Relaxed structures: Sc2NbZn

Biaxial strain was applied to Sc2NbZn in the (100) plane. Positive strain is tensile. Indices refer to the conventional cell of the ordered crystal (P4/mmm). The atoms and the rest of the lattice relaxed, so that the only stress is the imposed one.

Sc2NbZn (P4/mmm), -1.2% biaxial strain in the (100) plane, relaxed in r2SCAN:
{"group": "Pmmm", "cell": {"a": 3.089, "b": 3.155, "c": 7.889}, "sites": [["Nb", "1f", 0.5, 0.5, 0], ["Sc", "2q", 0, 0, 0.2673], ["Zn", "1h", 0.5, 0.5, 0.5]]}

Sc2NbZn (P4/mmm), -1.2% biaxial strain in the (100) plane, relaxed in PBEsol:
{"group": "Pmmm", "cell": {"a": 3.04, "b": 3.11, "c": 7.861}, "sites": [["Nb", "1f", 0.5, 0.5, 0], ["Sc", "2q", 0, 0, 0.2652], ["Zn", "1h", 0.5, 0.5, 0.5]]}

Sc2NbZn (P4/mmm), -1.2% biaxial strain in the (100) plane, relaxed in HSE06:
{"group": "Pmmm", "cell": {"a": 3.095, "b": 3.168, "c": 7.955}, "sites": [["Nb", "1f", 0.5, 0.5, 0], ["Sc", "2q", 0, 0, 0.2637], ["Zn", "1h", 0.5, 0.5, 0.5]]}

Sc2NbZn (P4/mmm), -2.4% biaxial strain in the (100) plane, relaxed in r2SCAN:
{"group": "Pmmm", "cell": {"a": 3.051, "b": 3.187, "c": 7.793}, "sites": [["Nb", "1f", 0.5, 0.5, 0], ["Sc", "2q", 0, 0, 0.2676], ["Zn", "1h", 0.5, 0.5, 0.5]]}

Sc2NbZn (P4/mmm), -2.4% biaxial strain in the (100) plane, relaxed in PBEsol:
{"group": "Pmmm", "cell": {"a": 3.004, "b": 3.146, "c": 7.765}, "sites": [["Nb", "1f", 0.5, 0.5, 0], ["Sc", "2q", 0, 0, 0.2653], ["Zn", "1h", 0.5, 0.5, 0.5]]}

Sc2NbZn (P4/mmm), -2.4% biaxial strain in the (100) plane, relaxed in HSE06:
{"group": "Pmmm", "cell": {"a": 3.058, "b": 3.2, "c": 7.858}, "sites": [["Nb", "1f", 0.5, 0.5, 0], ["Sc", "2q", 0, 0, 0.2648], ["Zn", "1h", 0.5, 0.5, 0.5]]}

Sc2NbZn (P4/mmm), -3.6% biaxial strain in the (100) plane, relaxed in r2SCAN:
{"group": "Pmmm", "cell": {"a": 3.014, "b": 3.228, "c": 7.697}, "sites": [["Nb", "1f", 0.5, 0.5, 0], ["Sc", "2q", 0, 0, 0.2682], ["Zn", "1h", 0.5, 0.5, 0.5]]}

Sc2NbZn (P4/mmm), -3.6% biaxial strain in the (100) plane, relaxed in PBEsol:
{"group": "Pmmm", "cell": {"a": 2.967, "b": 3.191, "c": 7.67}, "sites": [["Nb", "1f", 0.5, 0.5, 0], ["Sc", "2q", 0, 0, 0.2655], ["Zn", "1h", 0.5, 0.5, 0.5]]}

Sc2NbZn (P4/mmm), -3.6% biaxial strain in the (100) plane, relaxed in HSE06:
{"group": "Pmmm", "cell": {"a": 3.02, "b": 3.23, "c": 7.762}, "sites": [["Nb", "1f", 0.5, 0.5, 0], ["Sc", "2q", 0, 0, 0.2655], ["Zn", "1h", 0.5, 0.5, 0.5]]}

Sc2NbZn (P4/mmm), -3.6% biaxial strain in the (100) plane, other dimensions held, relaxed in r2SCAN:
{"group": "Pmmm", "cell": {"a": 3.014, "b": 3.126, "c": 7.697}, "sites": [["Nb", "1f", 0.5, 0.5, 0], ["Sc", "2q", 0, 0, 0.2682], ["Zn", "1h", 0.5, 0.5, 0.5]]}

Sc2NbZn (P4/mmm), -3.6% biaxial strain in the (100) plane, other dimensions held, relaxed in PBEsol:
{"group": "Pmmm", "cell": {"a": 2.967, "b": 3.077, "c": 7.67}, "sites": [["Nb", "1f", 0.5, 0.5, 0], ["Sc", "2q", 0, 0, 0.2662], ["Zn", "1h", 0.5, 0.5, 0.5]]}

Sc2NbZn (P4/mmm), -3.6% biaxial strain in the (100) plane, other dimensions held, relaxed in HSE06:
{"group": "Pmmm", "cell": {"a": 3.02, "b": 3.133, "c": 7.762}, "sites": [["Nb", "1f", 0.5, 0.5, 0], ["Sc", "2q", 0, 0, 0.2659], ["Zn", "1h", 0.5, 0.5, 0.5]]}
